Crystal record: LiScN2Cl2 (P21/c)

The starting structure is that of MgO2 (Pa-3), with O replaced by equal parts of N and Cl and Mg replaced by equal parts of Li and Sc in one ordered arrangement.

We optimised the atoms and lattice with plane-wave PBEsol in Quantum ESPRESSO, keeping the symmetry. For comparison we relaxed it with the machine-learned potential PET-MAD-S 1.6.

Computing times, on virtual CPUs of a shared server
Method | k-points | One run
PBEsol (Quantum ESPRESSO) | 6×5×5 | 98 s on 8 CPUs
LAK (VASP) | 6×5×5 | not given
PET-MAD-S 1.6 | n/a | under 1 s on 1 CPU
One run is the wall time to compute the 12-atom cell from scratch, at fixed geometry with those k-points, plus any analysis of its bands, orbitals and charges, which differs between methods.

A machine-learned potential finds that this structure, once disturbed, distorts and gains at least 92 meV per atom. The density of states is a broadened average over interpolated bands, and can be 20% or more from the value at the Fermi level itself.

data_LiScN2Cl2
_symmetry_space_group_name_H-M 'P21/c'
_symmetry_Int_Tables_number 14
_cell_length_a 5.175
_cell_length_b 6.421
_cell_length_c 7.062
_cell_angle_alpha 90
_cell_angle_beta 97.59
_cell_angle_gamma 90
loop_
_atom_site_label
_atom_site_fract_x
_atom_site_fract_y
_atom_site_fract_z
Li1 0.5 0 0.5
N1 0.3919 0.0304 0.0021
Cl1 0.1181 0.8482 0.3393
Sc1 0 0 0

Method | Formation energy (eV/atom) | Volume per atom (Å³) | Bulk modulus (GPa) | Density of states within 0.4 eV of E_F (states/eV per atom)
PBEsol | −1.179 | 19.38 | n/a | 0.35
PET-MAD-S 1.6 | −1.293 | 20.38 | 42 | n/a

It has no band gap in PBEsol, and the states at the Fermi level are mainly N p and Sc d.

At 0 K, PET-MAD-S 1.6 finds it unstable, with imaginary vibration at the zone centre (down to 115i cm⁻¹).